Trigonal TlAlSeTe from first principles

TlAlSeTe was derived from InGaSeTe (R3m; itself made from InSe by substitution) by replacing In by Tl, then replacing Ga by Al.

How was it computed?
The geometry is from PBE+D3(BJ) (Quantum ESPRESSO, 50 Ry cutoff) under symmetry constraints.

Computing times, on virtual CPUs of a shared server
Method | k-points | One run
PBE+D3(BJ) (Quantum ESPRESSO) | 10×10×10 | 74 s on 8 CPUs
TPSS (VASP) | 10×10×10 | not given
One run is the wall time to compute the 4-atom cell from scratch, at fixed geometry with those k-points, plus any analysis of its bands, orbitals and charges, which differs between methods.

Where are the atoms?
{"space_group": "R3m (No. 160, hexagonal axes)", "abc_angstrom": [4.054, 4.054, 24.933], "angles": [90, 90, 120], "sites": [["Al", "3a", 0, 0, 0.9964], ["Se", "3a", 0, 0, 0.6242], ["Tl", "3a", 0, 0, 0.102], ["Te", "3a", 0, 0, 0.8351]]}

What does the calculation predict?
Property | PBE+D3(BJ)
Formation energy (eV/atom) | −0.237
Volume per atom (Å³) | 29.57

It has no band gap in PBE+D3(BJ).